Relaxed structures: KZnP

Films of KZnP with (11-20) faces were cut to different thicknesses. Each has the bulk's composition, and bare surfaces. The in-plane lattice was held at the bulk's, and all atoms relaxed.

KZnP (P63/mmc), relaxed in PBEsol+D3(BJ) (SIESTA):
{"group": "P6_3/mmc", "cell": {"a": 4.034, "c": 9.667}, "sites": [["K", "2a", 0, 0, 0], ["P", "2c", "1/3", "2/3", 0.25], ["Zn", "2d", "1/3", "2/3", 0.75]]}

The (11-20) surface of KZnP (P63/mmc), 4.0 Å film, relaxed in r2SCAN (VASP):
12
Lattice="10.1524 0 0 0 7.0303 0 0 0 15.0199" pbc="T T F"
K 0 3.515 5.732
K 5.076 3.515 5.732
P 7.614 1.557 6.224
P 2.538 5.473 6.224
Zn 2.538 0.387 7.242
Zn 7.614 6.643 7.242
Zn 7.614 3.128 7.778
Zn 2.538 3.902 7.778
P 2.538 1.958 8.796
P 7.614 5.073 8.796
K 0 0 9.287
K 5.076 0 9.287

The (11-20) surface of KZnP (P63/mmc), 4.0 Å film, relaxed in PBEsol+D3(BJ) (SIESTA):
12
Lattice="9.6674 0 0 0 6.9873 0 0 0 15.0199" pbc="T T F"
K 0 3.494 5.946
K 4.834 3.494 5.946
P 7.251 1.304 6.208
P 2.417 5.683 6.208
Zn 2.417 0.708 7.145
Zn 7.251 6.279 7.145
Zn 7.251 2.786 7.875
Zn 2.417 4.202 7.875
P 2.417 2.189 8.812
P 7.251 4.798 8.812
K 0 0 9.074
K 4.834 0 9.074

The (11-20) surface of KZnP (P63/mmc), 6.1 Å film, relaxed in PBEsol+D3(BJ) (SIESTA):
18
Lattice="9.6674 0 0 0 6.9873 0 0 0 17.0398" pbc="T T F"
P 7.251 1.349 6.305
K 0 3.494 6.296
K 4.834 3.494 6.296
P 2.417 5.638 6.305
Zn 2.417 0.749 6.984
Zn 7.251 6.238 6.984
K 0 0 8.52
K 4.834 0 8.52
Zn 7.251 2.047 8.52
P 2.417 2.467 8.52
P 7.251 4.52 8.52
Zn 2.417 4.941 8.52
Zn 2.417 0.749 10.055
Zn 7.251 6.238 10.055
P 7.251 1.349 10.734
K 0 3.494 10.744
K 4.834 3.494 10.744
P 2.417 5.638 10.734

The (11-20) surface of KZnP (P63/mmc), 8.1 Å film, relaxed in PBEsol+D3(BJ) (SIESTA):
24
Lattice="9.6674 0 0 0 6.9873 0 0 0 19.0597" pbc="T T F"
K 0 3.494 6.211
K 4.834 3.494 6.211
P 7.251 1.364 6.285
P 2.417 5.623 6.285
Zn 2.417 0.705 7.015
Zn 7.251 6.283 7.015
Zn 7.251 2.221 8.414
Zn 2.417 4.767 8.414
P 2.417 2.377 8.529
P 7.251 4.611 8.529
K 0 0 8.708
K 4.834 0 8.708
K 0 3.494 10.352
K 4.834 3.494 10.352
P 7.251 1.117 10.531
P 2.417 5.87 10.531
Zn 2.417 1.273 10.646
Zn 7.251 5.714 10.646
Zn 7.251 2.789 12.045
Zn 2.417 4.198 12.045
K 0 0 12.849
K 4.834 0 12.849
P 2.417 2.129 12.775
P 7.251 4.858 12.775
